Relaxed structures: Ge4SeTe3

Biaxial strain was applied to Ge4SeTe3 in the (001) plane. Positive strain is tensile. Indices refer to the conventional cell of the ordered crystal (Cm). The atoms and the rest of the lattice relaxed, so that the only stress is the imposed one.

Ge4SeTe3 (Cm), relaxed in HSE06 (VASP):
{"group": "Cm", "cell": {"a": 7.597, "b": 4.121, "c": 13.835, "beta": 102.98}, "sites": [["Ge", "2a", 0.0045, 0, 0.9876], ["Ge", "2a", 0.01, 0.5, 0.5018], ["Ge", "2a", 0.2567, 0.5, 0.245], ["Ge", "2a", 0.2663, 0, 0.7597], ["Se", "2a", 0.0817, 0.5, 0.883], ["Te", "2a", 0.0921, 0, 0.3813], ["Te", "2a", 0.3387, 0, 0.1246], ["Te", "2a", 0.345, 0.5, 0.6381]]}

Ge4SeTe3 (Cm), relaxed in SG4 (VASP):
{"group": "Cm", "cell": {"a": 7.204, "b": 4.088, "c": 13.556, "beta": 100.82}, "sites": [["Ge", "2a", 0.0008, 0.5, 0.5043], ["Ge", "2a", 0.2478, 0.5, 0.2464], ["Ge", "2a", 0.2564, 0, 0.7631], ["Ge", "2a", 0.4965, 0.5, 0.988], ["Se", "2a", 0.0939, 0.5, 0.8805], ["Te", "2a", 0.1001, 0, 0.3796], ["Te", "2a", 0.3472, 0, 0.1217], ["Te", "2a", 0.3524, 0.5, 0.6376]]}

Ge4SeTe3 (Cm), -1.2% biaxial strain in the (001) plane, relaxed in HSE06 (VASP) (doubtful: two programs disagree under PBEsol):
{"group": "Cm", "cell": {"a": 7.507, "b": 4.071, "c": 13.973, "beta": 102.9}, "sites": [["Ge", "2a", 0.2359, 0.5, 0.2412], ["Ge", "2a", 0.2451, 0, 0.7559], ["Ge", "2a", 0.4919, 0, 0.4991], ["Ge", "2a", 0.4971, 0.5, 0.0129], ["Se", "2a", 0.416, 0, 0.1161], ["Te", "2a", 0.1533, 0, 0.3612], ["Te", "2a", 0.1595, 0.5, 0.8747], ["Te", "2a", 0.4062, 0.5, 0.618]]}

Ge4SeTe3 (Cm), -1.2% biaxial strain in the (001) plane, relaxed in PBEsol (GPAW) (doubtful: two programs disagree under PBEsol):
{"group": "Cm", "cell": {"a": 7.199, "b": 4.054, "c": 13.762, "beta": 101.07}, "sites": [["Ge", "2a", 0.0009, 0.5, 0.5028], ["Ge", "2a", 0.2478, 0.5, 0.2453], ["Ge", "2a", 0.256, 0, 0.7611], ["Ge", "2a", 0.4966, 0.5, 0.9876], ["Se", "2a", 0.0938, 0.5, 0.882], ["Te", "2a", 0.1002, 0, 0.3807], ["Te", "2a", 0.3472, 0, 0.1233], ["Te", "2a", 0.3526, 0.5, 0.6383]]}

Ge4SeTe3 (Cm), -1.2% biaxial strain in the (001) plane, relaxed in r2SCAN (VASP) (doubtful: two programs disagree under PBEsol):
{"group": "Cm", "cell": {"a": 7.611, "b": 4.081, "c": 14.036, "beta": 103.36}, "sites": [["Ge", "2a", 0.0046, 0, 0.9874], ["Ge", "2a", 0.0099, 0.5, 0.5007], ["Ge", "2a", 0.2572, 0.5, 0.2441], ["Ge", "2a", 0.2659, 0, 0.7584], ["Se", "2a", 0.0805, 0.5, 0.8842], ["Te", "2a", 0.0927, 0, 0.3821], ["Te", "2a", 0.339, 0, 0.1253], ["Te", "2a", 0.3452, 0.5, 0.6389]]}

Ge4SeTe3 (Cm), -1.2% biaxial strain in the (001) plane, relaxed in SG4 (VASP):
{"group": "Cm", "cell": {"a": 7.116, "b": 4.038, "c": 13.701, "beta": 100.71}, "sites": [["Ge", "2a", 0.0018, 0.5, 0.4968], ["Ge", "2a", 0.0064, 0, 0.0129], ["Ge", "2a", 0.247, 0.5, 0.2381], ["Ge", "2a", 0.255, 0, 0.7547], ["Se", "2a", 0.4024, 0, 0.1183], ["Te", "2a", 0.1447, 0, 0.3613], ["Te", "2a", 0.1504, 0.5, 0.8774], ["Te", "2a", 0.3973, 0.5, 0.6195]]}

Ge4SeTe3 (Cm), -2.4% biaxial strain in the (001) plane, relaxed in HSE06 (VASP):
{"group": "Cm", "cell": {"a": 7.417, "b": 4.021, "c": 14.186, "beta": 102.94}, "sites": [["Ge", "2a", 0.0006, 0, 0.9856], ["Ge", "2a", 0.0048, 0.5, 0.4988], ["Ge", "2a", 0.252, 0.5, 0.2421], ["Ge", "2a", 0.2601, 0, 0.7566], ["Se", "2a", 0.0879, 0.5, 0.8862], ["Te", "2a", 0.0967, 0, 0.3838], ["Te", "2a", 0.3436, 0, 0.1273], ["Te", "2a", 0.3494, 0.5, 0.6406]]}

Ge4SeTe3 (Cm), -2.4% biaxial strain in the (001) plane, relaxed in PBEsol (GPAW):
{"group": "Cm", "cell": {"a": 7.112, "b": 4.005, "c": 14.089, "beta": 100.42}, "sites": [["Ge", "2a", 0.2339, 0.5, 0.2396], ["Ge", "2a", 0.2384, 0, 0.7552], ["Ge", "2a", 0.4827, 0.5, 0.9826], ["Ge", "2a", 0.4857, 0, 0.4969], ["Se", "2a", 0.1143, 0.5, 0.889], ["Te", "2a", 0.1132, 0, 0.3857], ["Te", "2a", 0.361, 0, 0.1283], ["Te", "2a", 0.3659, 0.5, 0.6436]]}

Ge4SeTe3 (Cm), -2.4% biaxial strain in the (001) plane, relaxed in r2SCAN (VASP):
{"group": "Cm", "cell": {"a": 7.519, "b": 4.031, "c": 14.242, "beta": 103.46}, "sites": [["Ge", "2a", 0.2373, 0.5, 0.2435], ["Ge", "2a", 0.2456, 0, 0.7576], ["Ge", "2a", 0.4928, 0, 0.5012], ["Ge", "2a", 0.498, 0.5, 0.0138], ["Se", "2a", 0.4161, 0, 0.1137], ["Te", "2a", 0.152, 0, 0.3596], ["Te", "2a", 0.1586, 0.5, 0.8731], ["Te", "2a", 0.4047, 0.5, 0.6164]]}

Ge4SeTe3 (Cm), -3.6% biaxial strain in the (001) plane, relaxed in HSE06 (VASP):
{"group": "Cm", "cell": {"a": 7.324, "b": 3.972, "c": 14.775, "beta": 101.97}, "sites": [["Ge", "2a", 0.009, 0, 0.0198], ["Ge", "2a", 0.0135, 0.5, 0.5081], ["Ge", "2a", 0.2607, 0.5, 0.2505], ["Ge", "2a", 0.2631, 0, 0.7644], ["Se", "2a", 0.3881, 0, 0.1057], ["Te", "2a", 0.1381, 0, 0.3535], ["Te", "2a", 0.1419, 0.5, 0.8666], ["Te", "2a", 0.3907, 0.5, 0.6104]]}

Ge4SeTe3 (Cm), -3.6% biaxial strain in the (001) plane, relaxed in PBEsol (GPAW):
{"group": "Cm", "cell": {"a": 7.024, "b": 3.956, "c": 14.253, "beta": 100.19}, "sites": [["Ge", "2a", 0.2335, 0.5, 0.2393], ["Ge", "2a", 0.238, 0, 0.7549], ["Ge", "2a", 0.4823, 0.5, 0.9827], ["Ge", "2a", 0.4854, 0, 0.4966], ["Se", "2a", 0.1148, 0.5, 0.8893], ["Te", "2a", 0.1135, 0, 0.3859], ["Te", "2a", 0.3614, 0, 0.1285], ["Te", "2a", 0.3662, 0.5, 0.6438]]}

Ge4SeTe3 (Cm), -3.6% biaxial strain in the (001) plane, relaxed in r2SCAN (VASP) (doubtful: this method may have relaxed the cell to another structure than the given one):
{"group": "Cm", "cell": {"a": 7.429, "b": 3.982, "c": 14.773, "beta": 103.56}, "sites": [["Ge", "2a", 0.0027, 0.5, 0.5067], ["Ge", "2a", 0.0035, 0, 0.0178], ["Ge", "2a", 0.2483, 0.5, 0.249], ["Ge", "2a", 0.2544, 0, 0.7629], ["Se", "2a", 0.4029, 0, 0.1074], ["Te", "2a", 0.1446, 0, 0.3549], ["Te", "2a", 0.1509, 0.5, 0.8683], ["Te", "2a", 0.3976, 0.5, 0.612]]}

Ge4SeTe3 (Cm), -3.6% biaxial strain in the (001) plane, relaxed in SG4 (VASP):
{"group": "Cm", "cell": {"a": 6.942, "b": 3.94, "c": 14.133, "beta": 99.82}, "sites": [["Ge", "2a", 0.2336, 0.5, 0.2407], ["Ge", "2a", 0.2386, 0, 0.7571], ["Ge", "2a", 0.4815, 0.5, 0.9837], ["Ge", "2a", 0.486, 0, 0.4987], ["Se", "2a", 0.1143, 0.5, 0.8873], ["Te", "2a", 0.1136, 0, 0.3844], ["Te", "2a", 0.3611, 0, 0.1264], ["Te", "2a", 0.3663, 0.5, 0.6428]]}

Ge4SeTe3 (Cm), -3.6% biaxial strain in the (001) plane, other dimensions held, relaxed in HSE06 (VASP) (doubtful: two programs disagree under PBEsol):
{"group": "Cm", "cell": {"a": 7.325, "b": 3.972, "c": 13.805, "beta": 102.55}, "sites": [["Ge", "2a", 0.0046, 0.5, 0.5015], ["Ge", "2a", 0.2518, 0.5, 0.2442], ["Ge", "2a", 0.2595, 0, 0.7596], ["Ge", "2a", 0.5, 0.5, 0.9871], ["Se", "2a", 0.0887, 0.5, 0.8834], ["Te", "2a", 0.097, 0, 0.3817], ["Te", "2a", 0.344, 0, 0.1246], ["Te", "2a", 0.3494, 0.5, 0.6389]]}

Ge4SeTe3 (Cm), -3.6% biaxial strain in the (001) plane, other dimensions held, relaxed in PBEsol (GPAW) (doubtful: two programs disagree under PBEsol):
{"group": "Cm", "cell": {"a": 7.024, "b": 3.956, "c": 13.6, "beta": 100.81}, "sites": [["Ge", "2a", 0.0062, 0.5, 0.4978], ["Ge", "2a", 0.0106, 0, 0.0136], ["Ge", "2a", 0.2527, 0.5, 0.2392], ["Ge", "2a", 0.2589, 0, 0.7558], ["Se", "2a", 0.3963, 0, 0.117], ["Te", "2a", 0.1407, 0, 0.3602], ["Te", "2a", 0.1463, 0.5, 0.8767], ["Te", "2a", 0.3934, 0.5, 0.6186]]}

Ge4SeTe3 (Cm), -3.6% biaxial strain in the (001) plane, other dimensions held, relaxed in r2SCAN (VASP) (doubtful: two programs disagree under PBEsol):
{"group": "Cm", "cell": {"a": 7.426, "b": 3.982, "c": 13.871, "beta": 103.01}, "sites": [["Ge", "2a", 0.0014, 0, 0.9874], ["Ge", "2a", 0.006, 0.5, 0.5011], ["Ge", "2a", 0.2536, 0.5, 0.2441], ["Ge", "2a", 0.2611, 0, 0.759], ["Se", "2a", 0.0856, 0.5, 0.8838], ["Te", "2a", 0.0962, 0, 0.3818], ["Te", "2a", 0.3428, 0, 0.1247], ["Te", "2a", 0.3484, 0.5, 0.639]]}

Ge4SeTe3 (Cm), -3.6% biaxial strain in the (001) plane, other dimensions held, relaxed in SG4 (VASP):
{"group": "Cm", "cell": {"a": 6.943, "b": 3.94, "c": 13.542, "beta": 100.4}, "sites": [["Ge", "2a", 0.0056, 0.5, 0.4951], ["Ge", "2a", 0.0109, 0, 0.012], ["Ge", "2a", 0.2521, 0.5, 0.2364], ["Ge", "2a", 0.2586, 0, 0.7537], ["Se", "2a", 0.3967, 0, 0.1198], ["Te", "2a", 0.1408, 0, 0.3619], ["Te", "2a", 0.1467, 0.5, 0.8794], ["Te", "2a", 0.3936, 0.5, 0.6207]]}
